Relaxed structures: Sc2InAlN4

Biaxial strain was applied to Sc2InAlN4 in the (100) plane. Positive strain is tensile. Indices refer to the conventional cell of the ordered crystal (Cmmm). On the tetragonal axes of the simpler crystal in which Al and In aren't told apart, (100) is of the type {100}. The atoms and the rest of the lattice relaxed, so that the only stress is the imposed one.

Sc2InAlN4 (Cmmm), -1% biaxial strain in the (100) plane, relaxed in r2SCAN (VASP):
{"group": "Cmmm", "cell": {"a": 6.329, "b": 8.842, "c": 3.098}, "sites": [["Al", "2c", 0, 0.5, 0.5], ["In", "2d", 0, 0, 0.5], ["N", "4g", 0.2243, 0.5, 0], ["N", "4j", 0, 0.2587, 0.5], ["Sc", "4e", 0.25, 0.25, 0]]}

Sc2InAlN4 (Cmmm), -1% biaxial strain in the (100) plane, relaxed in PBEsol (Quantum ESPRESSO):
{"group": "Cmmm", "cell": {"a": 6.29, "b": 8.801, "c": 3.08}, "sites": [["Al", "2c", 0, 0.5, 0.5], ["In", "2d", 0, 0, 0.5], ["N", "4g", 0.2247, 0.5, 0], ["N", "4j", 0, 0.2586, 0.5], ["Sc", "4e", 0.25, 0.25, 0]]}

Sc2InAlN4 (Cmmm), -1% biaxial strain in the (100) plane, relaxed in LDA (SIESTA):
{"group": "Cmmm", "cell": {"a": 6.259, "b": 8.738, "c": 3.063}, "sites": [["Al", "2c", 0, 0.5, 0.5], ["In", "2d", 0, 0, 0.5], ["N", "4g", 0.2237, 0.5, 0], ["N", "4j", 0, 0.2592, 0.5], ["Sc", "4e", 0.25, 0.25, 0]]}

Sc2InAlN4 (Cmmm), -2% biaxial strain in the (100) plane, relaxed in r2SCAN (VASP):
{"group": "Cmmm", "cell": {"a": 6.363, "b": 8.753, "c": 3.067}, "sites": [["Al", "2c", 0, 0.5, 0.5], ["In", "2d", 0, 0, 0.5], ["N", "4g", 0.2233, 0.5, 0], ["N", "4j", 0, 0.2584, 0.5], ["Sc", "4e", 0.25, 0.25, 0]]}

Sc2InAlN4 (Cmmm), -2% biaxial strain in the (100) plane, relaxed in PBEsol (Quantum ESPRESSO):
{"group": "Cmmm", "cell": {"a": 6.326, "b": 8.712, "c": 3.049}, "sites": [["Al", "2c", 0, 0.5, 0.5], ["In", "2d", 0, 0, 0.5], ["N", "4g", 0.2237, 0.5, 0], ["N", "4j", 0, 0.2582, 0.5], ["Sc", "4e", 0.25, 0.25, 0]]}

Sc2InAlN4 (Cmmm), -2% biaxial strain in the (100) plane, relaxed in LDA (SIESTA):
{"group": "Cmmm", "cell": {"a": 6.294, "b": 8.649, "c": 3.032}, "sites": [["Al", "2c", 0, 0.5, 0.5], ["In", "2d", 0, 0, 0.5], ["N", "4g", 0.2227, 0.5, 0], ["N", "4j", 0, 0.2589, 0.5], ["Sc", "4e", 0.25, 0.25, 0]]}

Sc2InAlN4 (Cmmm), -3% biaxial strain in the (100) plane, relaxed in r2SCAN (VASP):
{"group": "Cmmm", "cell": {"a": 6.4, "b": 8.664, "c": 3.035}, "sites": [["Al", "2c", 0, 0.5, 0.5], ["In", "2d", 0, 0, 0.5], ["N", "4g", 0.2223, 0.5, 0], ["N", "4j", 0, 0.2581, 0.5], ["Sc", "4e", 0.25, 0.25, 0]]}

Sc2InAlN4 (Cmmm), -3% biaxial strain in the (100) plane, relaxed in PBEsol (Quantum ESPRESSO):
{"group": "Cmmm", "cell": {"a": 6.364, "b": 8.623, "c": 3.018}, "sites": [["Al", "2c", 0, 0.5, 0.5], ["In", "2d", 0, 0, 0.5], ["N", "4g", 0.2228, 0.5, 0], ["N", "4j", 0, 0.2579, 0.5], ["Sc", "4e", 0.25, 0.25, 0]]}

Sc2InAlN4 (Cmmm), -3% biaxial strain in the (100) plane, relaxed in LDA (SIESTA):
{"group": "Cmmm", "cell": {"a": 6.333, "b": 8.561, "c": 3.001}, "sites": [["Al", "2c", 0, 0.5, 0.5], ["In", "2d", 0, 0, 0.5], ["N", "4g", 0.2217, 0.5, 0], ["N", "4j", 0, 0.2586, 0.5], ["Sc", "4e", 0.25, 0.25, 0]]}

Sc2InAlN4 (Cmmm), -3% biaxial strain in the (100) plane, other dimensions held, relaxed in r2SCAN (VASP):
{"group": "Cmmm", "cell": {"a": 6.298, "b": 8.664, "c": 3.035}, "sites": [["Al", "2c", 0, 0.5, 0.5], ["In", "2d", 0, 0, 0.5], ["N", "4g", 0.2236, 0.5, 0], ["N", "4j", 0, 0.2591, 0.5], ["Sc", "4e", 0.25, 0.25, 0]]}

Sc2InAlN4 (Cmmm), -3% biaxial strain in the (100) plane, other dimensions held, relaxed in PBEsol (Quantum ESPRESSO):
{"group": "Cmmm", "cell": {"a": 6.258, "b": 8.623, "c": 3.018}, "sites": [["Al", "2c", 0, 0.5, 0.5], ["In", "2d", 0, 0, 0.5], ["N", "4g", 0.2241, 0.5, 0], ["N", "4j", 0, 0.2589, 0.5], ["Sc", "4e", 0.25, 0.25, 0]]}

Sc2InAlN4 (Cmmm), -3% biaxial strain in the (100) plane, other dimensions held, relaxed in LDA (SIESTA):
{"group": "Cmmm", "cell": {"a": 6.227, "b": 8.561, "c": 3.001}, "sites": [["Al", "2c", 0, 0.5, 0.5], ["In", "2d", 0, 0, 0.5], ["N", "4g", 0.2229, 0.5, 0], ["N", "4j", 0, 0.2595, 0.5], ["Sc", "4e", 0.25, 0.25, 0]]}
